Relaxed structures: WMoS2Te2

Sheets with different numbers of (100) layers were taken from layered WMoS2Te2, stacked as in the bulk. Indices refer to the conventional cell of the ordered crystal (Cm). On the hexagonal axes of the simpler crystal in which Mo and W aren't told apart, (100) is of the type {0001}. Each sheet stands free in vacuum, and its atoms and in-plane lattice relaxed.

WMoS2Te2 (Cm), relaxed in r2SCAN+D3(BJ) (VASP):
{"group": "Cm", "cell": {"a": 13.199, "b": 3.349, "c": 5.802, "beta": 98.43}, "sites": [["Mo", "2a", 0.0108, 0.5, 0.502], ["S", "2a", 0.1235, 0.5, 0.8755], ["S", "2a", 0.1236, 0, 0.3736], ["Te", "2a", 0.3656, 0.5, 0.2888], ["Te", "2a", 0.3665, 0, 0.7884], ["W", "2a", 0.0121, 0, 0.0057]]}

WMoS2Te2 (Cm), relaxed in PBE+D3(BJ) (VASP):
{"group": "Cm", "cell": {"a": 12.835, "b": 3.325, "c": 5.76, "beta": 98.61}, "sites": [["Mo", "2a", 0.4885, 0, 0.4975], ["S", "2a", 0.3717, 0, 0.1235], ["S", "2a", 0.3718, 0.5, 0.6243], ["Te", "2a", 0.139, 0.5, 0.2137], ["Te", "2a", 0.1398, 0, 0.7127], ["W", "2a", 0.4872, 0.5, 0.9943]]}

A sheet of WMoS2Te2 (Cm), 2 layers, relaxed in r2SCAN+D3(BJ) (VASP):
12
Lattice="5.8045 0 0 0 3.3501 0 0 0 22.7475" pbc="T T F"
S 3.876 0 6.389
S 0.963 1.675 6.389
W 5.795 0 7.846
Mo 2.913 1.675 7.869
Te 0.97 1.675 9.743
Te 3.87 0 9.757
S 5.797 0 12.985
S 2.906 1.675 12.985
W 4.825 1.675 14.442
Mo 1.943 0 14.464
Te 0 0 16.338
Te 2.9 1.675 16.352

A sheet of WMoS2Te2 (Cm), 2 layers, relaxed in PBE+D3(BJ) (VASP):
12
Lattice="5.7627 0 0 0 3.3262 0 0 0 22.7475" pbc="T T F"
S 3.842 0 6.471
S 0.959 1.663 6.468
W 5.753 0 7.94
Mo 2.889 1.663 7.963
Te 3.839 0 9.873
Te 0.963 1.663 9.86
S 5.761 0 12.871
S 2.884 1.663 12.873
W 4.793 1.663 14.341
Mo 1.93 0 14.363
Te 0.004 0 16.262
Te 2.879 1.663 16.273
